RuPd4NiSi3 (Amm2)

The starting structure is that of Pd2Si (P-62m), with 1/6 of the Pd replaced by Ni and 1/6 of the Pd replaced by Ru in one ordered arrangement.

Method
Structure relaxed by PBEsol in a DFT program. Relaxed separately: the hybrid HSE06, the machine-learned potential MACE-MPA-0 and r2SCAN.

Computing times, on virtual CPUs of a shared AMD EPYC server
Method | k-points | One run
PBEsol | 8×6×6 | 61 s on 1 CPU
r2SCAN | 8×6×6 | 60 s on 1 CPU
HSE06 | 8×6×6 | 1.7 min on 6 CPUs
HISS | 8×6×6 | 1.8 min on 6 CPUs
MACE-MPA-0 | n/a | under 1 s on 1 CPU
PBEsol+DMFT (w2dynamics) | 10×6×6 | not given
One run is the wall time to compute the 9-atom cell from scratch, at fixed geometry with those k-points, plus any analysis of its bands, orbitals and charges, which differs between methods. DMFT's k-points and times are for primitive cells, which can have fewer atoms, and one run covers its bands and all the iterations of its loop.

The properties listed below are for a state with no moment on Ni. HSE06 tends to make a metal's bands too wide and its moments too large, so a GGA is often nearer to measurement. The density of states is a broadened average over interpolated bands, and can be 20% or more from the value at the Fermi level itself.

Properties
Property | PBEsol | HSE06 | MACE-MPA-0 | r2SCAN
Formation energy (eV/atom) | −0.629 | −0.706 | −0.592 | −0.568
Volume per atom (Å³) | 13.30 | 13.36 | 13.64 | 13.51
Bulk modulus (GPa) | 207 | n/a | 184 | n/a
Density of states at E_F (states/eV per atom) | 0.49 | 0.32 | n/a | 0.45
Shear modulus (GPa) | 43 | n/a | 55 | n/a
Debye temperature from elasticity (K) | 306 | n/a | 347 | n/a
Highest phonon at Γ (cm⁻¹) | 390 | n/a | 376 | 385

It has no band gap in PBEsol. It has none in HSE06 or HISS either. Dynamical mean-field theory (PBEsol+DMFT in w2dynamics; U = 8.5 eV and J = 0.93 eV on Ni d; U = 4.7 eV and J = 0.62 eV on Ru d) describes the paramagnet at 600 K. Such results depend on U and J. The paramagnet is a Fermi liquid. It has a mass enhancement of 1.1 and no large unscreened d moment.

Stability
At 0 K, PBEsol finds no imaginary vibration at the zone centre, though r2SCAN finds almost no stiffness against one strain.

Structure
The crystal is orthorhombic, Amm2 (No. 38), with a = 3.625 Å, b = 10.658 Å, c = 6.198 Å. Its sites are Si 4d (0, 0.3470, 0.005), 2b (1/2, 0, 0.005); Ni 2a (0, 0, 0.755); Ru 2b (1/2, 0, 0.412); Pd 4d (0, 0.1347, 0.126), 4e (1/2, 0.3102, 0.283).